Relaxed structures: SrScCuSeTe2

One point defect at a time was put into SrScCuSeTe2: Cu-on-Se antisite; Sc-on-Sr antisite. The perfect cell has 36 atoms. Its lattice was held, and the atoms relaxed.

SrScCuSeTe2 (Cmcm), relaxed in PBEsol:
{"group": "Cmcm", "cell": {"a": 4.12, "b": 13.988, "c": 10.319}, "sites": [["Cu", "4c", 0, 0.4761, 0.75], ["Sc", "4a", 0, 0, 0], ["Se", "4c", 0, 0.069, 0.75], ["Sr", "4c", 0, 0.2646, 0.25], ["Te", "8f", 0, 0.3591, 0.5562]]}

A neutral Cu-on-Se antisite in SrScCuSeTe2 (Cmcm), 36-atom cell, spin-polarized, relaxed in PBEsol:
{"group": "Amm2", "cell": {"a": 10.319, "b": 12.361, "c": 13.988}, "sites": [["Cu", "2a", 0, 0, 0.8577], ["Cu", "2b", 0.5, 0, 0.3887], ["Cu", "2b", 0.5, 0, 0.8104], ["Cu", "4d", 0, 0.165, 0.359], ["Cu", "4e", 0.5, 0.1734, 0.3087], ["Sc", "4c", 0.2405, 0, 0.3312], ["Sc", "8f", 0.2502, 0.165, 0.8338], ["Se", "2a", 0, 0, 0.2628], ["Se", "4d", 0, 0.1678, 0.766], ["Se", "4e", 0.5, 0.1659, 0.9038], ["Sr", "2a", 0, 0, 0.6], ["Sr", "2b", 0.5, 0, 0.0715], ["Sr", "4d", 0, 0.1685, 0.0958], ["Sr", "4e", 0.5, 0.1684, 0.5708], ["Te", "4c", 0.1932, 0, 0.9757], ["Te", "4c", 0.308, 0, 0.6915], ["Te", "8f", 0.1968, 0.1641, 0.4739], ["Te", "8f", 0.3072, 0.166, 0.1933]]}

A neutral Sc-on-Sr antisite in SrScCuSeTe2 (Cmcm), 36-atom cell, relaxed in PBEsol:
{"group": "Amm2", "cell": {"a": 10.319, "b": 12.361, "c": 13.988}, "sites": [["Cu", "2a", 0, 0, 0.8601], ["Cu", "2b", 0.5, 0, 0.8079], ["Cu", "4d", 0, 0.1663, 0.3558], ["Cu", "4e", 0.5, 0.1722, 0.3148], ["Sc", "2b", 0.5, 0, 0.0774], ["Sc", "4c", 0.2507, 0, 0.3334], ["Sc", "8f", 0.2525, 0.1684, 0.832], ["Se", "2a", 0, 0, 0.2632], ["Se", "2b", 0.5, 0, 0.4028], ["Se", "4d", 0, 0.166, 0.7652], ["Se", "4e", 0.5, 0.1583, 0.9096], ["Sr", "2a", 0, 0, 0.5959], ["Sr", "4d", 0, 0.1661, 0.0964], ["Sr", "4e", 0.5, 0.1666, 0.5685], ["Te", "4c", 0.2013, 0, 0.9751], ["Te", "4c", 0.3061, 0, 0.6916], ["Te", "8f", 0.1937, 0.167, 0.4736], ["Te", "8f", 0.3172, 0.159, 0.1873]]}
